Computed properties of W2CrOsO12 (Imm2)

W2CrOsO12 was modelled from WMoO6 (Imma; itself made from WO3 by substitution) by replacing 50% of the Mo by Cr in an ordered pattern, then replacing Mo by Os.

Method
VASP relaxed the cell in PBEsol, with PBE PAW potentials (O, Cr_pv, W_sv, Os), a 520 eV cutoff, Gaussian smearing of 0.1 eV. A copy was also relaxed with the machine-learned potential PET-OMat-S.

Computing times, on virtual CPUs of a shared server
Method | k-points | One run
PBEsol (VASP) | 6×6×6 | 2 min on 6 CPUs
SCAN (VASP) | 6×6×6 | 4.6 min on 6 CPUs
PET-OMat-S | n/a | 1 s on 1 CPU
One run is the wall time to compute the 16-atom cell from scratch, at fixed geometry with those k-points, plus any analysis of its bands, orbitals and charges, which differs between methods.

The properties listed below are for a state with no moment on Cr. The density of states is a broadened average over interpolated bands, and can be 20% or more from the value at the Fermi level itself.

Structure
The crystal is orthorhombic (Imm2). Its primitive cell in POSCAR format:
W2CrOsO12
1.0
-3.734 3.7183 3.7932
3.734 -3.7183 3.7932
3.734 3.7183 -3.7932
O Cr Os W
12 1 1 2
Direct
0.2392 0.4892 0.75
0.7596 0.5096 0.25
0.2426 0.2491 0.9936
0.5028 0.5037 0.5008
0.2516 0.7526 0.4989
0.9999 0.5019 0.0021
0.7566 0.0066 0.75
0.2539 0.0039 0.25
0.7537 0.7526 0.0011
0.9999 0.9978 0.4979
0.7555 0.2491 0.5064
0.5028 0.002 0.9992
0.9748 0.2248 0.75
0.0152 0.7652 0.25
0.4728 0.7228 0.75
0.5192 0.2692 0.25

Properties
Method | Formation energy (eV/atom) | Volume per atom (Å³) | Bulk modulus (GPa) | Density of states within 0.4 eV of E_F (states/eV per atom)
PBEsol | −1.693 | 13.17 | n/a | 0.28
PET-OMat-S | n/a | 13.95 | 145 | n/a

It has no band gap in PBEsol, and the states at the Fermi level are mainly O p, Cr d and Os d.

Stability
At 0 K, PET-OMat-S finds no imaginary vibration at the zone centre.